Relaxed structures: ZrNbW4Cr2N4

A uniaxial stress strained ZrNbW4Cr2N4 along [001]. Positive strain is tensile. The atoms and the rest of the lattice relaxed, so that the only stress is the imposed one.

ZrNbW4Cr2N4 (I4mm), -2.4% uniaxial strain along [001], relaxed in r2SCAN (VASP):
{"group": "I4mm", "cell": {"a": 4.336, "c": 14.819}, "sites": [["Cr", "2a", 0, 0, 0.1984], ["Cr", "2a", 0, 0, 0.6991], ["N", "2a", 0, 0, 0.0665], ["N", "2a", 0, 0, 0.5699], ["N", "4b", 0, 0.5, 0.4388], ["Nb", "2a", 0, 0, 0.9135], ["W", "4b", 0, 0.5, 0.0868], ["W", "4b", 0, 0.5, 0.2909], ["Zr", "2a", 0, 0, 0.4197]]}

ZrNbW4Cr2N4 (I4mm), -2.4% uniaxial strain along [001], relaxed in PBEsol (VASP):
{"group": "I4mm", "cell": {"a": 4.319, "c": 14.675}, "sites": [["Cr", "2a", 0, 0, 0.1983], ["Cr", "2a", 0, 0, 0.6993], ["N", "2a", 0, 0, 0.0674], ["N", "2a", 0, 0, 0.5712], ["N", "4b", 0, 0.5, 0.4378], ["Nb", "2a", 0, 0, 0.9154], ["W", "4b", 0, 0.5, 0.085], ["W", "4b", 0, 0.5, 0.2912], ["Zr", "2a", 0, 0, 0.4206]]}

ZrNbW4Cr2N4 (I4mm), -1.2% uniaxial strain along [001], relaxed in r2SCAN (VASP):
{"group": "I4mm", "cell": {"a": 4.324, "c": 15.001}, "sites": [["Cr", "2a", 0, 0, 0.1979], ["Cr", "2a", 0, 0, 0.6985], ["N", "2a", 0, 0, 0.0666], ["N", "2a", 0, 0, 0.57], ["N", "4b", 0, 0.5, 0.4389], ["Nb", "2a", 0, 0, 0.9135], ["W", "4b", 0, 0.5, 0.087], ["W", "4b", 0, 0.5, 0.2909], ["Zr", "2a", 0, 0, 0.4198]]}

ZrNbW4Cr2N4 (I4mm), -1.2% uniaxial strain along [001], relaxed in PBEsol (VASP):
{"group": "I4mm", "cell": {"a": 4.306, "c": 14.856}, "sites": [["Cr", "2a", 0, 0, 0.1976], ["Cr", "2a", 0, 0, 0.6986], ["N", "2a", 0, 0, 0.0674], ["N", "2a", 0, 0, 0.5711], ["N", "4b", 0, 0.5, 0.438], ["Nb", "2a", 0, 0, 0.9154], ["W", "4b", 0, 0.5, 0.0852], ["W", "4b", 0, 0.5, 0.2913], ["Zr", "2a", 0, 0, 0.4208]]}

ZrNbW4Cr2N4 (I4mm), +1.2% uniaxial strain along [001], relaxed in r2SCAN (VASP):
{"group": "I4mm", "cell": {"a": 4.302, "c": 15.366}, "sites": [["Cr", "2a", 0, 0, 0.197], ["Cr", "2a", 0, 0, 0.6973], ["N", "2a", 0, 0, 0.0671], ["N", "2a", 0, 0, 0.5701], ["N", "4b", 0, 0.5, 0.4392], ["Nb", "2a", 0, 0, 0.9133], ["W", "4b", 0, 0.5, 0.0877], ["W", "4b", 0, 0.5, 0.2908], ["Zr", "2a", 0, 0, 0.4199]]}

ZrNbW4Cr2N4 (I4mm), +1.2% uniaxial strain along [001], relaxed in PBEsol (VASP):
{"group": "I4mm", "cell": {"a": 4.285, "c": 15.216}, "sites": [["Cr", "2a", 0, 0, 0.1966], ["Cr", "2a", 0, 0, 0.6973], ["N", "2a", 0, 0, 0.0678], ["N", "2a", 0, 0, 0.5712], ["N", "4b", 0, 0.5, 0.4382], ["Nb", "2a", 0, 0, 0.9154], ["W", "4b", 0, 0.5, 0.0857], ["W", "4b", 0, 0.5, 0.2914], ["Zr", "2a", 0, 0, 0.421]]}

ZrNbW4Cr2N4 (I4mm), +2.4% uniaxial strain along [001], relaxed in r2SCAN (VASP):
{"group": "I4mm", "cell": {"a": 4.291, "c": 15.548}, "sites": [["Cr", "2a", 0, 0, 0.1965], ["Cr", "2a", 0, 0, 0.6966], ["N", "2a", 0, 0, 0.0674], ["N", "2a", 0, 0, 0.5701], ["N", "4b", 0, 0.5, 0.4394], ["Nb", "2a", 0, 0, 0.9132], ["W", "4b", 0, 0.5, 0.0881], ["W", "4b", 0, 0.5, 0.2907], ["Zr", "2a", 0, 0, 0.42]]}

ZrNbW4Cr2N4 (I4mm), +2.4% uniaxial strain along [001], relaxed in PBEsol (VASP):
{"group": "I4mm", "cell": {"a": 4.274, "c": 15.397}, "sites": [["Cr", "2a", 0, 0, 0.1961], ["Cr", "2a", 0, 0, 0.6966], ["N", "2a", 0, 0, 0.068], ["N", "2a", 0, 0, 0.5712], ["N", "4b", 0, 0.5, 0.4384], ["Nb", "2a", 0, 0, 0.9154], ["W", "4b", 0, 0.5, 0.086], ["W", "4b", 0, 0.5, 0.2914], ["Zr", "2a", 0, 0, 0.4211]]}

ZrNbW4Cr2N4 (I4mm), +2.4% uniaxial strain along [001], other dimensions held, relaxed in r2SCAN (VASP):
{"group": "I4mm", "cell": {"a": 4.313, "c": 15.548}, "sites": [["Cr", "2a", 0, 0, 0.1967], ["Cr", "2a", 0, 0, 0.6968], ["N", "2a", 0, 0, 0.0676], ["N", "2a", 0, 0, 0.5703], ["N", "4b", 0, 0.5, 0.4391], ["Nb", "2a", 0, 0, 0.913], ["W", "4b", 0, 0.5, 0.088], ["W", "4b", 0, 0.5, 0.2906], ["Zr", "2a", 0, 0, 0.4201]]}

ZrNbW4Cr2N4 (I4mm), +2.4% uniaxial strain along [001], other dimensions held, relaxed in PBEsol (VASP):
{"group": "I4mm", "cell": {"a": 4.295, "c": 15.397}, "sites": [["Cr", "2a", 0, 0, 0.1963], ["Cr", "2a", 0, 0, 0.6968], ["N", "2a", 0, 0, 0.0682], ["N", "2a", 0, 0, 0.5715], ["N", "4b", 0, 0.5, 0.4381], ["Nb", "2a", 0, 0, 0.9152], ["W", "4b", 0, 0.5, 0.086], ["W", "4b", 0, 0.5, 0.2913], ["Zr", "2a", 0, 0, 0.4212]]}
